Relaxed structures: SnSi3O8

One point defect at a time was put into SnSi3O8: O vacancy (site 1 of 4); O vacancy (site 3 of 4); Si vacancy (site 1 of 2). The perfect cell has 24 atoms. Its lattice was held, and the atoms relaxed.

A neutral O vacancy (site 1 of 4) in SnSi3O8 (C2), 24-atom cell, relaxed in r2SCAN (VASP):
23
Lattice="5.0135 5.0398 0 5.0776 -5.0511 -0.0083 0.0018 -5.0154 -7.1647" pbc="T T T"
O 6.082 -1.734 -6.808
O 6.657 -6.753 -6.586
O 5.91 -4.448 -5.627
O 1.14 -4.472 -5.548
Si 5.969 -1.029 -5.341
Si 6.093 -6.011 -5.246
O 4.666 -6.632 -4.812
O 4.524 -1.285 -4.671
O 7.102 -1.581 -4.338
O 2.015 -1.068 -3.975
Si 8.555 -1.517 -3.654
Si 3.526 -1.144 -3.399
O 3.711 -5.195 -2.799
O 8.66 -2.834 -2.726
O 3.597 -2.521 -2.546
Si 4.032 0.792 -2.073
Si 4.062 -3.918 -1.871
O 5.642 0.809 -1.785
O 5.659 -3.887 -1.609
O 3.362 0.771 -0.569
O 8.326 1.04 -0.428
Sn 6.442 1.418 -0.113
Sn 1.634 1.462 -0.006

A neutral O vacancy (site 1 of 4) in SnSi3O8 (C2), 24-atom cell, relaxed in PBEsol (VASP):
23
Lattice="5.0643 5.0908 0 5.1179 -5.0913 -0.0002 -0.0095 -5.055 -7.2379" pbc="T T T"
O 6.12 -1.763 -6.865
O 6.705 -6.831 -6.647
O 5.945 -4.504 -5.701
O 1.13 -4.525 -5.623
Si 6.047 -1.041 -5.394
Si 6.167 -6.067 -5.299
O 4.754 -6.696 -4.806
O 4.621 -1.303 -4.67
O 7.219 -1.573 -4.414
O 2.083 -1.041 -4.051
Si 8.655 -1.503 -3.679
Si 3.582 -1.135 -3.427
O 3.727 -5.212 -2.833
O 8.724 -2.823 -2.733
O 3.611 -2.518 -2.56
Si 4.041 0.826 -2.089
Si 4.062 -3.931 -1.885
O 5.658 0.824 -1.782
O 5.667 -3.912 -1.607
O 3.346 0.783 -0.591
O 8.361 1.06 -0.442
Sn 6.473 1.426 -0.11
Sn 1.613 1.462 -0.011

A neutral O vacancy (site 3 of 4) in SnSi3O8 (C2), 24-atom cell, relaxed in r2SCAN (VASP) (doubtful: the result may have an error that comes from the set-up or the analysis):
23
Lattice="5.0135 5.0398 0 5.0776 -5.0511 -0.0083 0.0018 -5.0154 -7.1647" pbc="T T T"
Sn 1.541 -3.512 -7.067
O 6.438 -1.671 -6.76
O 6.264 -6.707 -6.667
O 6.253 -4.321 -5.669
O 1.035 -4.472 -5.472
Si 6.017 -5.868 -5.294
Si 6 -1.059 -5.33
O 4.484 -1.449 -4.894
O 4.517 -6.123 -4.72
O 6.993 -1.506 -4.137
O 1.965 -1.315 -4.135
Si 3.473 -1.555 -3.638
Si 8.495 -1.551 -3.569
O 8.773 -3.053 -3.078
O 3.54 -3.065 -3.045
O 3.833 -0.537 -2.446
O 8.595 -0.555 -2.28
Si 3.895 -4.078 -1.856
Si 4.15 0.962 -1.907
O 5.704 1.116 -1.598
O 5.403 -3.927 -1.371
O 3.327 1.229 -0.53
Sn 6.98 1.514 -0.153

A neutral O vacancy (site 3 of 4) in SnSi3O8 (C2), 24-atom cell, relaxed in PBEsol (VASP) (doubtful: the result may have an error that comes from the set-up or the analysis):
23
Lattice="5.0643 5.0908 0 5.1179 -5.0913 -0.0002 -0.0095 -5.055 -7.2379" pbc="T T T"
Sn 1.517 -3.554 -7.138
O 6.489 -1.703 -6.83
O 6.294 -6.781 -6.735
O 6.313 -4.375 -5.74
O 1.037 -4.531 -5.542
Si 6.085 -5.931 -5.353
Si 6.075 -1.077 -5.39
O 4.565 -1.475 -4.914
O 4.59 -6.169 -4.74
O 7.094 -1.504 -4.204
O 2.016 -1.335 -4.214
Si 3.522 -1.546 -3.674
Si 8.59 -1.529 -3.6
O 8.852 -3.031 -3.077
O 3.569 -3.048 -3.039
O 3.84 -0.495 -2.491
O 8.647 -0.514 -2.315
Si 3.897 -4.089 -1.857
Si 4.158 0.997 -1.918
O 5.72 1.127 -1.59
O 5.408 -3.963 -1.346
O 3.319 1.242 -0.536
Sn 7.016 1.514 -0.161

A neutral Si vacancy (site 1 of 2) in SnSi3O8 (C2), 24-atom cell, spin-polarized, relaxed in r2SCAN (VASP):
{"group": "C2", "cell": {"a": 15.982, "b": 7.109, "c": 7.162, "beta": 116.35}, "sites": [["O", "4c", 0.0035, 0.2079, 0.3465], ["O", "4c", 0.0486, 0.672, 0.2037], ["O", "4c", 0.0655, 0.9398, 0.4994], ["O", "4c", 0.0791, 0.4088, 0.9812], ["O", "4c", 0.124, 0.0428, 0.0199], ["O", "4c", 0.1444, 0.6166, 0.6174], ["O", "4c", 0.1958, 0.2617, 0.85], ["O", "4c", 0.2102, 0.8464, 0.4334], ["Si", "2a", 0, 0.54, 0], ["Si", "4c", 0.0993, 0.2265, 0.8679], ["Si", "4c", 0.114, 0.7657, 0.4265], ["Sn", "4c", 0.2457, 0.9618, 0.2341]]}

A neutral Si vacancy (site 1 of 2) in SnSi3O8 (C2), 24-atom cell, spin-polarized, relaxed in PBEsol (VASP):
{"group": "C2", "cell": {"a": 16.131, "b": 7.181, "c": 7.219, "beta": 116.18}, "sites": [["O", "4c", 0.0009, 0.7035, 0.8447], ["O", "4c", 0.0497, 0.1696, 0.7017], ["O", "4c", 0.0644, 0.436, 0.995], ["O", "4c", 0.0783, 0.9084, 0.478], ["O", "4c", 0.1263, 0.5459, 0.521], ["O", "4c", 0.1446, 0.1167, 0.1138], ["O", "4c", 0.1968, 0.766, 0.3506], ["O", "4c", 0.2097, 0.3474, 0.9307], ["Si", "2b", 0, 0.0377, 0.5], ["Si", "4c", 0.1007, 0.7277, 0.3675], ["Si", "4c", 0.1139, 0.2649, 0.9227], ["Sn", "4c", 0.2461, 0.465, 0.7356]]}
